Monoclinic Fe2NiPtB4 from first principles

This crystal was built from FeNiB2 (Pmc21; itself made from CoB by substitution) by making a 1 + 1 superlattice of Ni and Mn (001) planes (on the ordered crystal's own axes), then replacing Mn by Pt.

Structure relaxed by PBEsol in the program VASP. Relaxed separately: the machine-learned potential MACE-MPA-0.

Computing times, on virtual CPUs of a shared server
Method | k-points | One run
PBEsol (VASP) | 13×10×7 | 2.8 min on 12 CPUs
MACE-MPA-0 | n/a | under 1 s on 1 CPU
One run is the wall time to compute the 8-atom cell from scratch, at fixed geometry with those k-points, plus any analysis of its bands, orbitals and charges, which differs between methods.

The density of states is a broadened average over interpolated bands, and can be 20% or more from the value at the Fermi level itself. The spins were started parallel, and another order may lie lower.

data_Fe2NiPtB4
_symmetry_space_group_name_H-M 'Pm'
_symmetry_Int_Tables_number 6
_cell_length_a 3.972
_cell_length_b 3.111
_cell_length_c 5.439
_cell_angle_alpha 90
_cell_angle_beta 91.01
_cell_angle_gamma 90
loop_
_atom_site_label
_atom_site_fract_x
_atom_site_fract_y
_atom_site_fract_z
B1 0.3782 0 0.5164
B2 0.1465 0.5 0.4564
B3 0.8651 0.5 0.9841
B4 0.6107 0 0.0444
Fe1 0.624 0.5 0.3128
Fe2 0.3777 0.5 0.8356
Pt1 0.8722 0 0.6769
Ni1 0.1255 0 0.1735

Formation energy (eV/atom): PBEsol gives −0.285, MACE-MPA-0 gives −0.132
Spin moment per atom (μB): PBEsol gives 0.04
Volume per atom (Å³): PBEsol gives 8.40, MACE-MPA-0 gives 8.71
Bulk modulus (GPa): MACE-MPA-0 gives 256
Density of states at E_F (states/eV per atom): PBEsol gives 0.36

It has no band gap in PBEsol, and the states at the Fermi level are mainly Fe d.

At 0 K, MACE-MPA-0 finds it unstable, with imaginary vibration in a supercell of 32 atoms (down to 36i cm⁻¹).